Relaxed structures: FeCoNi

Films of FeCoNi with (010) faces were cut to different thicknesses. Each has the bulk's composition, and bare surfaces. Indices refer to the conventional cell of the ordered crystal (Imm2). The in-plane lattice was held at the bulk's, and all atoms relaxed.

The (010) surface of FeCoNi (Imm2), 3.5 Å film, spin-polarized, relaxed in LDA:
6
Lattice="2.4004 0 0 0 7.3345 0 0 0 14.7434" pbc="T T F"
Co 1.2 1.213 6.553
Fe 1.2 3.677 6.571
Ni 1.2 6.112 6.56
Fe 0 0.01 8.172
Ni 0 2.444 8.183
Co 0 4.88 8.191

The (010) surface of FeCoNi (Imm2), 5.2 Å film, spin-polarized, relaxed in LDA:
9
Lattice="2.4004 0 0 0 7.3345 0 0 0 16.4867" pbc="T T F"
Co 1.2 1.21 6.517
Fe 1.2 3.668 6.532
Ni 1.2 6.119 6.57
Fe 0 0.03 8.243
Ni 0 2.431 8.243
Co 0 4.883 8.243
Ni 1.2 6.119 9.916
Co 1.2 1.21 9.97
Fe 1.2 3.668 9.955

The (010) surface of FeCoNi (Imm2), 7.0 Å film, spin-polarized, relaxed in LDA:
12
Lattice="2.4004 0 0 0 7.3345 0 0 0 18.2301" pbc="T T F"
Co 1.2 1.211 6.533
Fe 1.2 3.665 6.549
Ni 1.2 6.121 6.571
Fe 0 0.014 8.241
Ni 0 2.432 8.242
Co 0 4.894 8.225
Co 1.2 1.226 10.005
Fe 1.2 3.681 9.989
Ni 1.2 6.1 9.988
Ni 0 2.454 11.659
Co 0 4.878 11.697
Fe 0 7.332 11.681

The (010) surface of FeCoNi (Imm2), 8.7 Å film, spin-polarized, relaxed in LDA:
15
Lattice="2.4004 0 0 0 7.3345 0 0 0 19.9735" pbc="T T F"
Co 1.2 1.208 6.528
Fe 1.2 3.669 6.542
Ni 1.2 6.117 6.573
Fe 0 0.016 8.246
Ni 0 2.434 8.237
Co 0 4.892 8.233
Co 1.2 1.227 9.987
Fe 1.2 3.671 9.987
Ni 1.2 6.103 9.987
Fe 0 0.016 11.727
Ni 0 2.434 11.736
Co 0 4.892 11.741
Co 1.2 1.208 13.445
Fe 1.2 3.669 13.432
Ni 1.2 6.117 13.4
